Relaxed structures: TiCo2Cu

One point defect at a time was put into TiCo2Cu: Co-on-Ti antisite; Co vacancy. The perfect cell has 32 atoms. Its lattice was held, and the atoms relaxed.

TiCo2Cu (P4/mmm), spin-polarized, relaxed in r2SCAN (doubtful):
{"group": "P4/mmm", "cell": {"a": 3.708, "c": 3.387}, "sites": [["Co", "2e", 0, 0.5, 0.5], ["Cu", "1c", 0.5, 0.5, 0], ["Ti", "1a", 0, 0, 0]]}

TiCo2Cu (P4/mmm), spin-polarized, relaxed in r2SCAN+rVV10 (doubtful):
{"group": "P4/mmm", "cell": {"a": 3.695, "c": 3.374}, "sites": [["Co", "2e", 0, 0.5, 0.5], ["Cu", "1c", 0.5, 0.5, 0], ["Ti", "1a", 0, 0, 0]]}

A neutral Co-on-Ti antisite in TiCo2Cu (P4/mmm), 32-atom cell, spin-polarized, relaxed in r2SCAN (doubtful):
{"group": "I4/mmm", "cell": {"a": 7.415, "c": 13.547}, "sites": [["Co", "2a", 0, 0, 0], ["Co", "16n", 0, 0.2445, 0.1233], ["Co", "16n", 0, 0.2519, 0.3758], ["Cu", "8f", 0.25, 0.25, 0.25], ["Cu", "8h", 0.2481, 0.2481, 0], ["Ti", "2b", 0, 0, 0.5], ["Ti", "4c", 0, 0.5, 0], ["Ti", "4d", 0, 0.5, 0.25], ["Ti", "4e", 0, 0, 0.2543]]}

A neutral Co-on-Ti antisite in TiCo2Cu (P4/mmm), 32-atom cell, spin-polarized, relaxed in PBEsol:
{"group": "I4/mmm", "cell": {"a": 7.358, "c": 13.428}, "sites": [["Co", "2a", 0, 0, 0], ["Co", "16n", 0, 0.2433, 0.124], ["Co", "16n", 0, 0.2531, 0.3762], ["Cu", "8f", 0.25, 0.25, 0.25], ["Cu", "8h", 0.2462, 0.2462, 0], ["Ti", "2b", 0, 0, 0.5], ["Ti", "4c", 0, 0.5, 0], ["Ti", "4d", 0, 0.5, 0.25], ["Ti", "4e", 0, 0, 0.2552]]}

A neutral Co-on-Ti antisite in TiCo2Cu (P4/mmm), 32-atom cell, spin-polarized, relaxed in r2SCAN+rVV10 (doubtful):
{"group": "I4/mmm", "cell": {"a": 7.391, "c": 13.497}, "sites": [["Co", "2a", 0, 0, 0], ["Co", "16n", 0, 0.2445, 0.1233], ["Co", "16n", 0, 0.2519, 0.3758], ["Cu", "8f", 0.25, 0.25, 0.25], ["Cu", "8h", 0.248, 0.248, 0], ["Ti", "2b", 0, 0, 0.5], ["Ti", "4c", 0, 0.5, 0], ["Ti", "4d", 0, 0.5, 0.25], ["Ti", "4e", 0, 0, 0.2542]]}

A neutral Co vacancy in TiCo2Cu (P4/mmm), 32-atom cell, spin-polarized, relaxed in r2SCAN (doubtful):
{"group": "Immm", "cell": {"a": 7.415, "b": 7.415, "c": 13.547}, "sites": [["Co", "2b", 0, 0.5, 0.5], ["Co", "2c", 0, 0, 0.5], ["Co", "2d", 0, 0.5, 0], ["Co", "4i", 0, 0, 0.2469], ["Co", "4j", 0, 0.5, 0.2546], ["Co", "8k", 0.25, 0.25, 0.25], ["Co", "8n", 0.2453, 0.24, 0.5], ["Cu", "8l", 0, 0.2499, 0.3738], ["Cu", "8l", 0, 0.2517, 0.1247], ["Ti", "8m", 0.2439, 0, 0.1224], ["Ti", "8m", 0.2483, 0.5, 0.1298]]}

A neutral Co vacancy in TiCo2Cu (P4/mmm), 32-atom cell, spin-polarized, relaxed in PBEsol:
{"group": "Immm", "cell": {"a": 7.358, "b": 7.358, "c": 13.428}, "sites": [["Co", "2b", 0, 0.5, 0.5], ["Co", "2c", 0, 0, 0.5], ["Co", "2d", 0, 0.5, 0], ["Co", "4i", 0, 0, 0.2467], ["Co", "4j", 0, 0.5, 0.2534], ["Co", "8k", 0.25, 0.25, 0.25], ["Co", "8n", 0.2475, 0.2436, 0.5], ["Cu", "8l", 0, 0.2499, 0.3744], ["Cu", "8l", 0, 0.2509, 0.1236], ["Ti", "8m", 0.2461, 0, 0.1215], ["Ti", "8m", 0.2496, 0.5, 0.1271]]}

A neutral Co vacancy in TiCo2Cu (P4/mmm), 32-atom cell, spin-polarized, relaxed in r2SCAN+rVV10 (doubtful):
{"group": "Immm", "cell": {"a": 7.391, "b": 7.391, "c": 13.497}, "sites": [["Co", "2b", 0, 0.5, 0.5], ["Co", "2c", 0, 0, 0.5], ["Co", "2d", 0, 0.5, 0], ["Co", "4i", 0, 0, 0.247], ["Co", "4j", 0, 0.5, 0.2544], ["Co", "8k", 0.25, 0.25, 0.25], ["Co", "8n", 0.2458, 0.2407, 0.5], ["Cu", "8l", 0, 0.25, 0.3739], ["Cu", "8l", 0, 0.2515, 0.1245], ["Ti", "8m", 0.2439, 0, 0.1223], ["Ti", "8m", 0.2485, 0.5, 0.1296]]}
